Relaxed structures: RbMnSb

Films of RbMnSb with (100) faces were cut to different thicknesses. Each has the bulk's composition, and bare surfaces. The in-plane lattice was held at the bulk's, and all atoms relaxed.

RbMnSb (P4/nmm), spin-polarized, not the ground state, relaxed in PBEsol (GPAW):
{"group": "P4/nmm", "origin": 2, "cell": {"a": 4.613, "c": 8.502}, "sites": [["Mn", "2a", 0.25, 0.75, 0], ["Rb", "2c", 0.25, 0.25, 0.3451], ["Sb", "2c", 0.25, 0.25, 0.8323]]}

The (100) surface of RbMnSb (P4/nmm), 4.6 Å film, spin-polarized, not the ground state, relaxed in PBEsol (GPAW):
6
Lattice="4.6135 0 0 0 8.5022 0 0 0 15.3068" pbc="T T F"
Rb 2.307 5.225 5.956
Sb 2.307 1.763 6.953
Mn 0 0.549 7.092
Mn 2.307 7.953 8.215
Sb 0 6.739 8.354
Rb 0 3.277 9.351

The (100) surface of RbMnSb (P4/nmm), 6.9 Å film, spin-polarized, not the ground state, relaxed in PBEsol (GPAW):
9
Lattice="4.6135 0 0 0 8.5022 0 0 0 17.6136" pbc="T T F"
Rb 2.307 5.977 6.027
Sb 2.307 1.141 6.666
Mn 0 0.226 7.472
Rb 0 3.123 8.807
Sb 0 6.516 8.807
Mn 2.307 8.174 8.807
Mn 0 0.226 10.141
Sb 2.307 1.141 10.948
Rb 2.307 5.977 11.586

The (100) surface of RbMnSb (P4/nmm), 9.2 Å film, spin-polarized, not the ground state, relaxed in PBEsol (GPAW):
12
Lattice="4.6135 0 0 0 8.5022 0 0 0 19.9203" pbc="T T F"
Rb 2.307 6.057 6.07
Sb 2.307 1.268 6.463
Mn 0 0.3 7.083
Rb 0 3.147 8.695
Mn 2.307 8.446 8.846
Sb 0 6.928 8.86
Mn 0 0.056 11.075
Sb 2.307 1.574 11.06
Rb 2.307 5.355 11.225
Mn 2.307 8.202 12.838
Sb 0 7.234 13.457
Rb 0 2.445 13.85

The (100) surface of RbMnSb (P4/nmm), 11.5 Å film, spin-polarized, not the ground state, relaxed in PBEsol (GPAW):
15
Lattice="4.6135 0 0 0 8.5022 0 0 0 22.2271" pbc="T T F"
Rb 2.307 5.922 6.071
Sb 2.307 1.258 6.467
Mn 0 0.238 7
Rb 0 3.012 8.802
Sb 0 6.875 8.814
Mn 2.307 8.386 8.792
Sb 2.307 1.322 11.114
Rb 2.307 5.433 11.114
Mn 0 8.373 11.114
Rb 0 3.012 13.425
Sb 0 6.875 13.413
Mn 2.307 8.386 13.435
Mn 0 0.238 15.227
Sb 2.307 1.258 15.76
Rb 2.307 5.922 16.156
